Monoclinic Ti6AlIn2N3 from first principles

Ti6AlIn2N3 was modelled from Hf2InN (R-3m) by replacing Hf by Ti, then replacing 33.3% of the In by Al in an ordered pattern.

How was it computed?
We optimised the atoms and lattice with plane-wave r2SCAN, keeping the symmetry. For comparison we relaxed it with the hybrid HSE06 and PBEsol.

Computing times, on virtual CPUs of a shared AMD EPYC server
Method | k-points | One run
r2SCAN | 7×7×5 | 83 s on 1 CPU
PBEsol | 7×7×5 | 52 s on 1 CPU
r2SCAN (second run) | 7×7×5 | 51 s on 1 CPU
HSE06 | 7×7×5 | 53 s on 8 CPUs
One run is the wall time to compute the 12-atom cell from scratch, at fixed geometry with those k-points, plus any analysis of its bands, orbitals and charges, which differs between methods.

HSE06 tends to make a metal's bands too wide and its moments too large, so a GGA is often nearer to measurement. The density of states is a broadened average over interpolated bands, and can be 20% or more from the value at the Fermi level itself.

Where are the atoms?
The crystal is monoclinic (C2/m). Its primitive cell in extended XYZ format, in Å:
12
Lattice="-4.5461 -2.625 0 4.5459 -2.6246 0 -1.5152 0.8748 7.0072" pbc="T T T"
N 0.003 -3.495 3.504
N 1.515 -0.875 3.504
N -1.518 -0.88 3.504
Al 0 0 0
In 1.515 -2.626 0
In -1.515 -2.624 0
Ti -0.013 0.007 4.647
Ti 1.528 -2.618 4.64
Ti -1.515 -2.639 4.64
Ti 0 -1.735 2.367
Ti -3.043 -1.757 2.367
Ti 3.043 -1.757 2.36

What does the calculation predict?
Property | Method and value
Formation energy (eV/atom) | r2SCAN gives −1.192, HSE06 gives −1.146, PBEsol gives −1.196
Volume per atom (Å³) | r2SCAN gives 13.94, HSE06 gives 13.75, PBEsol gives 13.68
Bulk modulus (GPa) | PBEsol gives 153
Density of states within 0.4 eV of E_F (states/eV per atom) | r2SCAN gives 0.51, HSE06 gives 0.34, PBEsol gives 0.53

It has no band gap in r2SCAN, and the states at the Fermi level are mainly Ti d. It has none in HSE06 either.

What is known of its stability?
At 0 K, r2SCAN finds no imaginary vibration at the zone centre. Its r2SCAN energy of mixing from Ti2InN and Ti2AlN in the R-3m structure is +5 meV/atom.